Relaxed structures: InAlN2

In InAlN2, every In atom was replaced by Ga or Sb. Each began in the structure of InAlN2, and the atoms and the lattice relaxed within its symmetry.

SbAlN2 (Pmc21), relaxed in PBEsol (VASP):
{"group": "Pmc2_1", "cell": {"a": 3.233, "b": 7.895, "c": 5.035}, "sites": [["Al", "2b", 0.5, 0.1099, 0.5049], ["N", "2a", 0, 0.1968, 0.6205], ["N", "2b", 0.5, 0.1229, 0.1241], ["Sb", "2a", 0, 0.2808, 0.0006]]}

GaAlN2 (Pmc21), held on the lattice of InAlN2, relaxed in PBEsol (VASP):
{"group": "Pmc2_1", "cell": {"a": 3.295, "b": 5.759, "c": 5.376}, "sites": [["Al", "2b", 0.5, 0.1658, 0.5015], ["Ga", "2a", 0, 0.3318, 0.0017], ["N", "2a", 0, 0.3272, 0.6169], ["N", "2b", 0.5, 0.1588, 0.1299]]}
